CaNi3CuB (P6/mmm)

The starting structure is a calculated one, made by putting other elements into a structure from the Materials Project or the Crystallography Open Database and relaxing it with the learned potential PET-OMat.

How was it computed?
PBEsol: plane-wave DFT (VASP), gave the structure
SevenNet-0: machine-learned potential, relaxed for itself

Computing times, on virtual CPUs of a shared AMD EPYC server
Method | k-points | One run
PBEsol (VASP) | 7×7×5 | not given
r2SCAN+SOC (VASP) | 7×7×5 | not given
r2SCAN (VASP) | 7×7×5 | not given
OFR2 (VASP) | 7×7×5 | not given
SevenNet-0 | n/a | under 1 s on 1 CPU
PBEsol+DMFT (w2dynamics) | 10×10×6 | 12 min on 8 CPUs
One run is the wall time to compute the 12-atom cell from scratch, at fixed geometry with those k-points, plus any analysis of its bands, orbitals and charges, which differs between methods. DMFT's k-points and times are for primitive cells, which can have fewer atoms, and one run covers its bands and all the iterations of its loop.

The properties listed below are for a state with no moment on Ni. The density of states is a broadened average over interpolated bands, and can be 20% or more from the value at the Fermi level itself.

Where are the atoms?
The crystal is hexagonal (P6/mmm). Its primitive cell in JSON:
{"lattice_angstrom": [[5.0351, 0.0, 0.0], [-2.5176, 4.3605, 0.0], [0.0, 0.0, 6.7434]], "species": ["B", "B", "Ca", "Ca", "Ni", "Ni", "Ni", "Ni", "Ni", "Ni", "Cu", "Cu"], "fractional": [[0.3333, 0.6667, 0.5], [0.6667, 0.3333, 0.5], [0.0, 0.0, 0.0], [0.0, 0.0, 0.5], [0.5, 0.0, 0.2975], [0.5, 0.0, 0.7025], [0.5, 0.5, 0.2975], [0.5, 0.5, 0.7025], [0.0, 0.5, 0.2975], [0.0, 0.5, 0.7025], [0.3333, 0.6667, 0.0], [0.6667, 0.3333, 0.0]]}

What does the calculation predict?
Property | Method and value
Formation energy (eV/atom) | PBEsol gives −0.349, SevenNet-0 gives −0.341
Volume per atom (Å³) | PBEsol gives 12.34, SevenNet-0 gives 12.96
Bulk modulus (GPa) | SevenNet-0 gives 122
Density of states within 0.4 eV of E_F (states/eV per atom) | PBEsol gives 0.37

It has no band gap in PBEsol. Dynamical mean-field theory (PBEsol+DMFT in w2dynamics; U = 8.5 eV and J = 0.93 eV on Ni d) describes the paramagnet at 600 K. Such results depend on U and J. The paramagnet is a Fermi liquid. It has a mass enhancement of 1.2 and no large unscreened d moment.

What is known of its stability?
At 0 K, SevenNet-0 finds no imaginary vibration in a supercell of 48 atoms.